Relaxed structures: CoIn6

One point defect at a time was put into CoIn6: Co vacancy; In vacancy (site 2 of 3); In vacancy (site 3 of 3). The perfect cell has 28 atoms. Its lattice was held, and the atoms relaxed.

CoIn6 (P4/mmm), relaxed in r2SCAN+rVV10:
{"group": "P4/mmm", "cell": {"a": 4.438, "c": 8.048}, "sites": [["Co", "1a", 0, 0, 0], ["In", "1b", 0, 0, 0.5], ["In", "1d", 0.5, 0.5, 0.5], ["In", "4i", 0, 0.5, 0.1848]]}

A neutral Co vacancy in CoIn6 (P4/mmm), 28-atom cell, relaxed in r2SCAN:
{"group": "I4/mmm", "cell": {"a": 8.929, "c": 16.227}, "sites": [["Co", "2b", 0, 0, 0.5], ["Co", "4c", 0, 0.5, 0], ["In", "4d", 0, 0.5, 0.25], ["In", "4e", 0, 0, 0.2417], ["In", "8f", 0.25, 0.25, 0.25], ["In", "16n", 0, 0.2488, 0.4076], ["In", "16n", 0, 0.2497, 0.0923]]}

A neutral Co vacancy in CoIn6 (P4/mmm), 28-atom cell, relaxed in PBEsol:
{"group": "I4/mmm", "cell": {"a": 8.88, "c": 16.06}, "sites": [["Co", "2b", 0, 0, 0.5], ["Co", "4c", 0, 0.5, 0], ["In", "4d", 0, 0.5, 0.25], ["In", "4e", 0, 0, 0.2465], ["In", "8f", 0.25, 0.25, 0.25], ["In", "16n", 0, 0.2485, 0.0928], ["In", "16n", 0, 0.2493, 0.4072]]}

A neutral Co vacancy in CoIn6 (P4/mmm), 28-atom cell, relaxed in r2SCAN+rVV10:
{"group": "I4/mmm", "cell": {"a": 8.875, "c": 16.096}, "sites": [["Co", "2b", 0, 0, 0.5], ["Co", "4c", 0, 0.5, 0], ["In", "4d", 0, 0.5, 0.25], ["In", "4e", 0, 0, 0.2431], ["In", "8f", 0.25, 0.25, 0.25], ["In", "16n", 0, 0.2486, 0.0924], ["In", "16n", 0, 0.2491, 0.4072]]}

A neutral In vacancy (site 2 of 3) in CoIn6 (P4/mmm), 28-atom cell, relaxed in r2SCAN:
{"group": "I4/mmm", "cell": {"a": 8.929, "c": 16.227}, "sites": [["Co", "8f", 0.25, 0.25, 0.25], ["In", "2a", 0, 0, 0], ["In", "4c", 0, 0.5, 0], ["In", "8h", 0.2272, 0.2272, 0.5], ["In", "16n", 0, 0.2457, 0.3427], ["In", "16n", 0, 0.2509, 0.1579]]}

A neutral In vacancy (site 2 of 3) in CoIn6 (P4/mmm), 28-atom cell, relaxed in PBEsol:
{"group": "I4/mmm", "cell": {"a": 8.88, "c": 16.06}, "sites": [["Co", "8f", 0.25, 0.25, 0.25], ["In", "2a", 0, 0, 0], ["In", "4c", 0, 0.5, 0], ["In", "8h", 0.2278, 0.2278, 0.5], ["In", "16n", 0, 0.2457, 0.3423], ["In", "16n", 0, 0.2511, 0.1562]]}

A neutral In vacancy (site 2 of 3) in CoIn6 (P4/mmm), 28-atom cell, relaxed in r2SCAN+rVV10:
{"group": "I4/mmm", "cell": {"a": 8.875, "c": 16.096}, "sites": [["Co", "8f", 0.25, 0.25, 0.25], ["In", "2a", 0, 0, 0], ["In", "4c", 0, 0.5, 0], ["In", "8h", 0.2262, 0.2262, 0.5], ["In", "16n", 0, 0.2457, 0.343], ["In", "16n", 0, 0.2509, 0.157]]}

A neutral In vacancy (site 3 of 3) in CoIn6 (P4/mmm), 28-atom cell, relaxed in r2SCAN:
{"group": "Immm", "cell": {"a": 8.929, "b": 8.929, "c": 16.227}, "sites": [["Co", "4e", 0.2463, 0, 0], ["Co", "4f", 0.2279, 0.5, 0], ["In", "2c", 0, 0, 0.5], ["In", "4i", 0, 0, 0.0935], ["In", "4j", 0, 0.5, 0.0972], ["In", "4j", 0, 0.5, 0.4083], ["In", "8l", 0, 0.2791, 0.2547], ["In", "8m", 0.214, 0, 0.2735], ["In", "16o", 0.2445, 0.249, 0.4084]]}

A neutral In vacancy (site 3 of 3) in CoIn6 (P4/mmm), 28-atom cell, relaxed in PBEsol:
{"group": "Immm", "cell": {"a": 8.88, "b": 8.88, "c": 16.06}, "sites": [["Co", "4e", 0.2463, 0, 0], ["Co", "4f", 0.2267, 0.5, 0], ["In", "2c", 0, 0, 0.5], ["In", "4i", 0, 0, 0.0938], ["In", "4j", 0, 0.5, 0.0987], ["In", "4j", 0, 0.5, 0.408], ["In", "8l", 0, 0.2813, 0.254], ["In", "8m", 0.2114, 0, 0.2673], ["In", "16o", 0.2442, 0.2479, 0.4074]]}

A neutral In vacancy (site 3 of 3) in CoIn6 (P4/mmm), 28-atom cell, relaxed in r2SCAN+rVV10:
{"group": "Immm", "cell": {"a": 8.875, "b": 8.875, "c": 16.096}, "sites": [["Co", "4e", 0.2462, 0, 0], ["Co", "4f", 0.227, 0.5, 0], ["In", "2c", 0, 0, 0.5], ["In", "4i", 0, 0, 0.0941], ["In", "4j", 0, 0.5, 0.0985], ["In", "4j", 0, 0.5, 0.4079], ["In", "8l", 0, 0.2764, 0.2549], ["In", "8m", 0.2162, 0, 0.2714], ["In", "16o", 0.244, 0.2487, 0.4078]]}
